Relaxed structures: La2RhPdGe4

Films of La2RhPdGe4 with (110) faces were cut to different thicknesses. Each has the bulk's composition, and bare surfaces. Indices refer to the conventional cell of the ordered crystal (Amm2). The in-plane lattice was held at the bulk's, and all atoms relaxed.

La2RhPdGe4 (Amm2), relaxed in PBEsol:
{"group": "Amm2", "cell": {"a": 4.369, "b": 4.331, "c": 17.182}, "sites": [["Ge", "2a", 0, 0, 0.3515], ["Ge", "2a", 0, 0, 0.6421], ["Ge", "2b", 0.5, 0, 0.1443], ["Ge", "2b", 0.5, 0, 0.4279], ["La", "2a", 0, 0, 0.0005], ["La", "2b", 0.5, 0, 0.7839], ["Pd", "2b", 0.5, 0, 0.57], ["Rh", "2a", 0, 0, 0.2113]]}

The (110) surface of La2RhPdGe4 (Amm2), 4.6 Å film, relaxed in r2SCAN:
24
Lattice="17.3044 0 0 0 6.2156 0 0 0 16.076" pbc="T T F"
Ge 2.455 1.54 6.516
Ge 9.997 4.749 6.522
La 8.66 1.522 6.569
Ge 14.858 1.719 6.618
Ge 14.868 4.422 6.649
Pd 7.571 4.62 6.631
La 3.752 4.618 6.691
Rh 4.878 1.507 6.817
La 0.092 3.081 8.038
Ge 6.247 3.081 8.038
Ge 11.004 3.081 8.038
Rh 13.378 3.081 8.038
Ge 1.23 6.189 8.038
Ge 6.266 6.189 8.038
La 12.468 6.189 8.038
Pd 16.064 6.189 8.038
Rh 4.878 4.655 9.259
La 3.752 1.545 9.385
Pd 7.571 1.542 9.445
Ge 14.868 1.74 9.427
Ge 14.858 4.443 9.458
La 8.66 4.64 9.507
Ge 9.997 1.413 9.554
Ge 2.455 4.622 9.56

The (110) surface of La2RhPdGe4 (Amm2), 4.6 Å film, relaxed in PBEsol:
24
Lattice="17.1817 0 0 0 6.1524 0 0 0 16.076" pbc="T T F"
Ge 2.409 1.592 6.53
La 8.561 1.539 6.58
Ge 14.75 1.681 6.62
Ge 14.759 4.402 6.641
Pd 7.542 4.559 6.622
Ge 9.946 4.795 6.571
La 3.751 4.595 6.721
Rh 4.823 1.476 6.815
La 0.078 3.05 8.038
Ge 6.202 3.05 8.038
Ge 10.916 3.05 8.038
Rh 13.282 3.05 8.038
Ge 1.225 6.126 8.038
Ge 6.257 6.126 8.038
La 12.389 6.126 8.038
Pd 15.97 6.126 8.038
Rh 4.823 4.623 9.261
La 3.751 1.504 9.355
Ge 14.759 1.697 9.435
Ge 9.946 1.305 9.505
Pd 7.542 1.541 9.454
Ge 14.75 4.419 9.456
Ge 2.409 4.507 9.546
La 8.561 4.56 9.496

The (110) surface of La2RhPdGe4 (Amm2), 6.2 Å film, relaxed in r2SCAN:
32
Lattice="17.3044 0 0 0 6.2156 0 0 0 17.614" pbc="T T F"
Ge 14.772 1.287 6.2
Ge 14.825 4.833 6.176
Ge 9.544 4.721 6.79
La 8.309 1.478 6.916
Ge 2.881 1.62 6.861
La 4.014 4.616 7.048
Pd 7.157 4.57 7.132
Rh 5.253 1.467 7.176
Rh 13.538 3.084 7.434
La 12.172 6.159 7.545
La 0.116 3.048 7.584
Pd 16.417 6.182 7.608
Ge 11.105 3.021 7.684
Ge 1.476 6.105 8.025
Ge 6.142 3.032 8.75
Ge 6.163 6.166 8.757
Ge 14.815 1.537 8.857
Ge 14.794 4.671 8.864
Ge 10.128 1.598 9.589
Ge 2.453 4.681 9.93
Pd 7.765 1.52 10.006
La 8.768 4.655 10.03
La 3.52 1.544 10.069
Rh 4.886 4.618 10.18
Rh 13.906 0.02 10.438
Pd 15.809 3.133 10.482
La 12.666 3.086 10.566
La 16.961 0.009 10.698
Ge 0.892 2.982 10.824
Ge 11.533 6.083 10.753
Ge 6.12 0.2 11.414
Ge 6.173 2.869 11.438

The (110) surface of La2RhPdGe4 (Amm2), 6.2 Å film, relaxed in PBEsol:
32
Lattice="17.1817 0 0 0 6.1524 0 0 0 17.614" pbc="T T F"
Ge 14.713 4.759 6.141
Ge 14.676 1.298 6.15
Ge 9.47 4.736 6.831
Ge 2.866 1.673 6.885
La 8.22 1.485 6.957
La 4.009 4.607 7.089
Rh 5.223 1.438 7.191
Pd 7.097 4.526 7.151
Rh 13.424 3.044 7.409
La 0.109 3.033 7.595
La 12.109 6.109 7.555
Pd 16.303 6.112 7.555
Ge 11.013 3.016 7.719
Ge 1.464 6.097 8.054
Ge 14.736 1.519 8.813
Ge 6.095 3.001 8.784
Ge 14.685 4.624 8.83
Ge 6.145 6.106 8.801
Ge 10.055 1.528 9.56
Ge 2.422 4.608 9.895
La 8.7 4.592 10.019
La 3.518 1.515 10.059
Pd 7.712 1.512 10.059
Rh 4.833 4.58 10.205
Rh 13.814 0.033 10.423
La 12.6 3.017 10.525
Pd 15.688 3.098 10.463
Ge 11.457 5.951 10.729
La 16.811 6.139 10.657
Ge 0.88 2.888 10.783
Ge 6.085 0.174 11.464
Ge 6.122 2.865 11.473

The (110) surface of La2RhPdGe4 (Amm2), 7.7 Å film, relaxed in r2SCAN:
40
Lattice="17.3044 0 0 0 6.2156 0 0 0 19.152" pbc="T T F"
Rh 4.925 1.491 6.514
Pd 7.394 4.594 6.484
Ge 9.821 4.639 6.545
Ge 2.563 1.532 6.579
La 8.643 1.468 6.584
La 3.841 4.573 6.626
Ge 14.742 1.243 6.784
Ge 14.776 4.823 6.776
Ge 6.212 3.007 7.933
Ge 11.137 3.028 7.945
La 17.282 3.009 7.941
Ge 6.184 6.19 7.924
Rh 13.592 3.037 8.012
Ge 1.423 6.144 8.103
La 12.219 6.122 8.154
Pd 16.329 6.142 8.268
La 3.864 1.514 9.576
Pd 7.38 1.514 9.576
Ge 9.809 1.514 9.576
Ge 14.78 1.514 9.576
Ge 2.76 4.622 9.576
Rh 5.179 4.622 9.576
La 8.635 4.622 9.576
Ge 14.75 4.622 9.576
Pd 16.329 3.102 10.884
Ge 1.423 3.099 11.049
La 12.219 3.122 10.998
Rh 13.592 6.206 11.14
Ge 6.212 0.021 11.219
Ge 11.137 0 11.207
La 17.282 0.019 11.211
Ge 6.184 3.053 11.228
Ge 14.742 1.784 12.368
Ge 14.776 4.421 12.376
La 3.841 4.67 12.526
Ge 2.563 1.496 12.573
Rh 4.925 1.537 12.638
La 8.643 1.56 12.568
Ge 9.821 4.604 12.607
Pd 7.394 4.649 12.668

The (110) surface of La2RhPdGe4 (Amm2), 7.7 Å film, relaxed in PBEsol:
40
Lattice="17.1817 0 0 0 6.1524 0 0 0 19.152" pbc="T T F"
Rh 4.911 1.476 6.519
Pd 7.344 4.542 6.478
La 8.563 1.469 6.615
Ge 2.557 1.59 6.609
Ge 9.751 4.671 6.601
La 3.813 4.566 6.657
Ge 14.633 1.261 6.765
Ge 14.662 4.753 6.751
Ge 6.16 2.991 7.946
Ge 11.049 2.996 7.935
Ge 6.153 6.12 7.942
Rh 13.48 3.011 8.029
La 17.17 2.989 7.996
Ge 1.408 6.142 8.139
La 12.159 6.071 8.194
Pd 16.198 6.077 8.229
La 3.852 1.498 9.576
Pd 7.331 1.498 9.576
Ge 9.746 1.498 9.576
Ge 14.695 1.498 9.576
Ge 2.712 4.575 9.576
Rh 5.12 4.575 9.576
La 8.558 4.575 9.576
Ge 14.663 4.575 9.576
Pd 16.198 3.072 10.923
Ge 1.408 3.007 11.013
La 12.159 3.078 10.958
Rh 13.48 6.138 11.123
Ge 6.16 0.006 11.206
Ge 11.049 0.001 11.217
La 17.17 0.008 11.156
Ge 6.153 3.029 11.21
Ge 14.633 1.735 12.387
Ge 14.662 4.396 12.401
Ge 2.557 1.407 12.543
La 8.563 1.528 12.537
La 3.813 4.583 12.495
Rh 4.911 1.52 12.633
Ge 9.751 4.478 12.551
Pd 7.344 4.607 12.674
